Relaxed structures: La3CuSnSe7

Biaxial strain was applied to La3CuSnSe7 in the (0001) plane. Positive strain is tensile. The atoms and the rest of the lattice relaxed, so that the only stress is the imposed one.

La3CuSnSe7 (P63), -1% biaxial strain in the (0001) plane, relaxed in r2SCAN (VASP):
{"group": "P6_3", "cell": {"a": 10.66, "c": 6.479}, "sites": [["Cu", "2a", 0, 0, 0.0542], ["La", "6c", 0.1423, 0.785, 0.992], ["Se", "2b", "1/3", "2/3", 0.8013], ["Se", "6c", 0.0853, 0.5182, 0.25], ["Se", "6c", 0.1033, 0.8489, 0.5355], ["Sn", "2b", "1/3", "2/3", 0.4149]]}

La3CuSnSe7 (P63), -1% biaxial strain in the (0001) plane, relaxed in PBEsol (VASP):
{"group": "P6_3", "cell": {"a": 10.546, "c": 6.276}, "sites": [["Cu", "2a", 0, 0, 0.0369], ["La", "6c", 0.1391, 0.7826, 0.9994], ["Se", "2b", "1/3", "2/3", 0.8186], ["Se", "6c", 0.081, 0.514, 0.253], ["Se", "6c", 0.1013, 0.8448, 0.5233], ["Sn", "2b", "1/3", "2/3", 0.4204]]}

La3CuSnSe7 (P63), +1% biaxial strain in the (0001) plane, relaxed in r2SCAN (VASP):
{"group": "P6_3", "cell": {"a": 10.875, "c": 6.295}, "sites": [["Cu", "2a", 0, 0, 0.0345], ["La", "6c", 0.1315, 0.7771, 0.0019], ["Se", "2b", "1/3", "2/3", 0.8147], ["Se", "6c", 0.0899, 0.5141, 0.2529], ["Se", "6c", 0.0943, 0.844, 0.5232], ["Sn", "2b", "1/3", "2/3", 0.4196]]}

La3CuSnSe7 (P63), +1% biaxial strain in the (0001) plane, relaxed in PBEsol (VASP):
{"group": "P6_3", "cell": {"a": 10.759, "c": 6.149}, "sites": [["Cu", "2a", 0, 0, 0.0256], ["La", "6c", 0.131, 0.7769, 0.0051], ["Se", "2b", "1/3", "2/3", 0.8281], ["Se", "6c", 0.0858, 0.5112, 0.2533], ["Se", "6c", 0.094, 0.8422, 0.5171], ["Sn", "2b", "1/3", "2/3", 0.4229]]}

La3CuSnSe7 (P63), +2% biaxial strain in the (0001) plane, relaxed in r2SCAN (VASP):
{"group": "P6_3", "cell": {"a": 10.983, "c": 6.23}, "sites": [["Cu", "2a", 0, 0, 0.0272], ["La", "6c", 0.1279, 0.7747, 0.0055], ["Se", "2b", "1/3", "2/3", 0.8187], ["Se", "6c", 0.091, 0.8428, 0.5197], ["Se", "6c", 0.0919, 0.5128, 0.2537], ["Sn", "2b", "1/3", "2/3", 0.4203]]}

La3CuSnSe7 (P63), +2% biaxial strain in the (0001) plane, relaxed in PBEsol (VASP):
{"group": "P6_3", "cell": {"a": 10.866, "c": 6.096}, "sites": [["Cu", "2a", 0, 0, 0.0227], ["La", "6c", 0.128, 0.7749, 0.007], ["Se", "2b", "1/3", "2/3", 0.8308], ["Se", "6c", 0.0879, 0.5102, 0.2528], ["Se", "6c", 0.0912, 0.8416, 0.5158], ["Sn", "2b", "1/3", "2/3", 0.4227]]}

La3CuSnSe7 (P63), +2% biaxial strain in the (0001) plane, other dimensions held, relaxed in r2SCAN (VASP):
{"group": "P6_3", "cell": {"a": 10.983, "c": 6.371}, "sites": [["Cu", "2a", 0, 0, 0.0367], ["La", "6c", 0.1299, 0.7764, 0.0014], ["Se", "2b", "1/3", "2/3", 0.8107], ["Se", "6c", 0.0925, 0.5141, 0.2507], ["Se", "6c", 0.0928, 0.8446, 0.5269], ["Sn", "2b", "1/3", "2/3", 0.4184]]}

La3CuSnSe7 (P63), +2% biaxial strain in the (0001) plane, other dimensions held, relaxed in PBEsol (VASP):
{"group": "P6_3", "cell": {"a": 10.866, "c": 6.207}, "sites": [["Cu", "2a", 0, 0, 0.0264], ["La", "6c", 0.1285, 0.7754, 0.0056], ["Se", "2b", "1/3", "2/3", 0.8257], ["Se", "6c", 0.0887, 0.5109, 0.2517], ["Se", "6c", 0.0918, 0.8421, 0.5187], ["Sn", "2b", "1/3", "2/3", 0.4227]]}
